Relaxed structures: Na2ZnSnSeS3

In Na2ZnSnSeS3, every Sn atom was replaced by Ge, Hf or Pb. Each began in the structure of Na2ZnSnSeS3, and the atoms and the lattice relaxed within its symmetry.

Na2ZnGeSeS3 (Cm), relaxed in PBEsol:
{"group": "Cm", "cell": {"a": 7.381, "b": 7.458, "c": 6.632, "beta": 107.06}, "sites": [["Ge", "2a", 0.0356, 0.5, 0.9998], ["Na", "4b", 0.4197, 0.2426, 0.532], ["S", "2a", 0.2094, 0.5, 0.7739], ["S", "4b", 0.0845, 0.2585, 0.205], ["Se", "2a", 0.2241, 0, 0.755], ["Zn", "2a", 0.0223, 0, 0.9972]]}

Na2ZnHfSeS3 (Cm), relaxed in PBEsol (doubtful: two programs disagree under PBEsol):
{"group": "Cm", "cell": {"a": 7.911, "b": 7.82, "c": 7.592, "beta": 119.74}, "sites": [["Hf", "2a", 0.001, 0.5, 0.996], ["Na", "4b", 0.0128, 0.2389, 0.5062], ["S", "2a", 0.3467, 0.5, 0.2024], ["S", "4b", 0.3977, 0.2523, 0.7909], ["Se", "2a", 0.3448, 0, 0.214], ["Zn", "2a", 0.4866, 0.5, 0.9934]]}

Na2ZnPbSeS3 (Cm), relaxed in PBEsol:
{"group": "Cm", "cell": {"a": 7.953, "b": 7.833, "c": 7.697, "beta": 119.31}, "sites": [["Na", "4b", 0.0163, 0.2387, 0.5068], ["Pb", "2a", 0.4994, 0, 0.002], ["S", "2a", 0.3621, 0.5, 0.209], ["S", "4b", 0.3955, 0.2618, 0.7814], ["Se", "2a", 0.3326, 0, 0.2242], ["Zn", "2a", 0.4822, 0.5, 0.9883]]}

Na2ZnGeSeS3 (Cm), held on the lattice of Na2ZnSnSeS3, relaxed in r2SCAN:
{"group": "Cm", "cell": {"a": 7.892, "b": 7.786, "c": 7.696, "beta": 119.82}, "sites": [["Ge", "2a", 0.0019, 0.5, 0.996], ["Na", "4b", 0.0087, 0.2389, 0.5069], ["S", "2a", 0.3292, 0.5, 0.191], ["S", "4b", 0.4018, 0.2361, 0.7992], ["Se", "2a", 0.3592, 0, 0.2059], ["Zn", "2a", 0.4888, 0.5, 0.9947]]}

Na2ZnGeSeS3 (Cm), held on the lattice of Na2ZnSnSeS3, relaxed in PBEsol:
{"group": "Cm", "cell": {"a": 7.843, "b": 7.73, "c": 7.677, "beta": 119.38}, "sites": [["Ge", "2a", 0.0015, 0.5, 0.9964], ["Na", "4b", 0.0107, 0.2392, 0.5071], ["S", "2a", 0.3297, 0.5, 0.1913], ["S", "4b", 0.4022, 0.2379, 0.7993], ["Se", "2a", 0.3555, 0, 0.2055], ["Zn", "2a", 0.4875, 0.5, 0.9941]]}
